Relaxed structures: Sn2SeTe

A uniaxial stress strained Sn2SeTe along [100]. Positive strain is tensile. Indices refer to the conventional cell of the ordered crystal (Cm). The atoms and the rest of the lattice relaxed, so that the only stress is the imposed one.

Sn2SeTe (Cm), -1% uniaxial strain along [100], relaxed in r2SCAN+rVV10 (VASP):
{"group": "Cm", "cell": {"a": 11.854, "b": 4.326, "c": 4.649, "beta": 91.64}, "sites": [["Se", "2a", 0.2857, 0.5, 0.0369], ["Sn", "2a", 0.0121, 0, 0.993], ["Sn", "2a", 0.2559, 0, 0.4169], ["Te", "2a", 0.0024, 0.5, 0.5542]]}

Sn2SeTe (Cm), -1% uniaxial strain along [100], relaxed in rev-vdW-DF2 (VASP):
{"group": "Cm", "cell": {"a": 11.869, "b": 4.359, "c": 4.598, "beta": 91.24}, "sites": [["Se", "2a", 0.2813, 0.5, 0.0277], ["Sn", "2a", 0.0104, 0, 0.9994], ["Sn", "2a", 0.2578, 0, 0.4297], ["Te", "2a", 0.0066, 0.5, 0.5442]]}

Sn2SeTe (Cm), -0.5% uniaxial strain along [100], relaxed in r2SCAN+rVV10 (VASP):
{"group": "Cm", "cell": {"a": 11.914, "b": 4.325, "c": 4.643, "beta": 91.7}, "sites": [["Se", "2a", 0.286, 0.5, 0.0361], ["Sn", "2a", 0.0116, 0, 0.9939], ["Sn", "2a", 0.2565, 0, 0.4172], ["Te", "2a", 0.002, 0.5, 0.5538]]}

Sn2SeTe (Cm), -0.5% uniaxial strain along [100], relaxed in rev-vdW-DF2 (VASP):
{"group": "Cm", "cell": {"a": 11.928, "b": 4.358, "c": 4.592, "beta": 91.27}, "sites": [["Se", "2a", 0.2816, 0.5, 0.0272], ["Sn", "2a", 0.0098, 0, 0.9999], ["Sn", "2a", 0.2584, 0, 0.4302], ["Te", "2a", 0.0063, 0.5, 0.5438]]}

Sn2SeTe (Cm), +0.5% uniaxial strain along [100], relaxed in r2SCAN+rVV10 (VASP):
{"group": "Cm", "cell": {"a": 12.034, "b": 4.321, "c": 4.634, "beta": 91.81}, "sites": [["Se", "2a", 0.2866, 0.5, 0.0348], ["Sn", "2a", 0.0106, 0, 0.9955], ["Sn", "2a", 0.2578, 0, 0.4174], ["Te", "2a", 0.0011, 0.5, 0.5533]]}

Sn2SeTe (Cm), +0.5% uniaxial strain along [100], relaxed in rev-vdW-DF2 (VASP):
{"group": "Cm", "cell": {"a": 12.048, "b": 4.355, "c": 4.585, "beta": 91.37}, "sites": [["Se", "2a", 0.2821, 0.5, 0.026], ["Sn", "2a", 0.0087, 0, 0.0011], ["Sn", "2a", 0.2597, 0, 0.4306], ["Te", "2a", 0.0056, 0.5, 0.5433]]}

Sn2SeTe (Cm), +1% uniaxial strain along [100], relaxed in r2SCAN+rVV10 (VASP):
{"group": "Cm", "cell": {"a": 12.094, "b": 4.32, "c": 4.63, "beta": 91.87}, "sites": [["Se", "2a", 0.2869, 0.5, 0.0341], ["Sn", "2a", 0.01, 0, 0.9963], ["Sn", "2a", 0.2585, 0, 0.4174], ["Te", "2a", 0.0007, 0.5, 0.5532]]}

Sn2SeTe (Cm), +1% uniaxial strain along [100], relaxed in rev-vdW-DF2 (VASP):
{"group": "Cm", "cell": {"a": 12.108, "b": 4.354, "c": 4.582, "beta": 91.44}, "sites": [["Se", "2a", 0.2824, 0.5, 0.0253], ["Sn", "2a", 0.0081, 0, 0.0018], ["Sn", "2a", 0.2604, 0, 0.4306], ["Te", "2a", 0.0053, 0.5, 0.5433]]}

Sn2SeTe (Cm), +1% uniaxial strain along [100], other dimensions held, relaxed in r2SCAN+rVV10 (VASP):
{"group": "Cm", "cell": {"a": 12.094, "b": 4.323, "c": 4.637, "beta": 91.75}, "sites": [["Se", "2a", 0.2869, 0.5, 0.0349], ["Sn", "2a", 0.01, 0, 0.9956], ["Sn", "2a", 0.2585, 0, 0.4175], ["Te", "2a", 0.0006, 0.5, 0.553]]}

Sn2SeTe (Cm), +1% uniaxial strain along [100], other dimensions held, relaxed in rev-vdW-DF2 (VASP):
{"group": "Cm", "cell": {"a": 12.108, "b": 4.357, "c": 4.588, "beta": 91.32}, "sites": [["Se", "2a", 0.2824, 0.5, 0.0263], ["Sn", "2a", 0.0081, 0, 0.0009], ["Sn", "2a", 0.2604, 0, 0.4308], ["Te", "2a", 0.0052, 0.5, 0.543]]}
